Relaxed structures: TiSnS3Se

One point defect at a time was put into TiSnS3Se: Sn-on-Ti antisite; Sn interstitial. The perfect cell has 24 atoms. Its lattice was held, and the atoms relaxed.

TiSnS3Se (P3m1), relaxed in PBE+D3(BJ) (GPAW):
{"group": "P3m1", "cell": {"a": 3.554, "c": 11.691}, "sites": [["S", "1a", 0, 0, 0.0027], ["S", "1a", 0, 0, 0.4961], ["S", "1b", "1/3", "2/3", 0.7435], ["Se", "1c", "2/3", "1/3", 0.2498], ["Sn", "1c", "2/3", "1/3", 0.8729], ["Ti", "1b", "1/3", "2/3", 0.385]]}

A neutral Sn-on-Ti antisite in TiSnS3Se (P3m1), 24-atom cell, relaxed in PBE+D3(BJ) (GPAW):
{"group": "P3m1", "cell": {"a": 7.108, "c": 11.691}, "sites": [["S", "1a", 0, 0, 0.7418], ["S", "1b", "1/3", "2/3", 0.0003], ["S", "1b", "1/3", "2/3", 0.501], ["S", "3d", 0.3326, 0.1663, 0.0019], ["S", "3d", 0.3382, 0.1691, 0.5005], ["S", "3d", 0.5005, 0.001, 0.7429], ["Se", "1c", "2/3", "1/3", 0.255], ["Se", "3d", 0.1805, 0.361, 0.2464], ["Sn", "1a", 0, 0, 0.3677], ["Sn", "1c", "2/3", "1/3", 0.873], ["Sn", "3d", 0.1665, 0.3329, 0.8714], ["Ti", "3d", 0.5013, 0.0026, 0.3906]]}

A neutral Sn interstitial in TiSnS3Se (P3m1), 24-atom cell, spin-polarized, relaxed in PBE+D3(BJ) (GPAW):
{"group": "P3m1", "cell": {"a": 7.108, "c": 11.691}, "sites": [["S", "1a", 0, 0, 0.7367], ["S", "1b", "1/3", "2/3", 0.4989], ["S", "1b", "1/3", "2/3", 0.9954], ["S", "3d", 0.0136, 0.5068, 0.7277], ["S", "3d", 0.3312, 0.1656, 0.5125], ["S", "3d", 0.3522, 0.1761, 0.9882], ["Se", "1c", "2/3", "1/3", 0.2584], ["Se", "3d", 0.1744, 0.3488, 0.2661], ["Sn", "1a", 0, 0, 0.127], ["Sn", "1c", "2/3", "1/3", 0.8375], ["Sn", "3d", 0.1683, 0.3366, 0.8623], ["Ti", "1a", 0, 0, 0.4024], ["Ti", "3d", 0.5085, 0.0169, 0.3999]]}
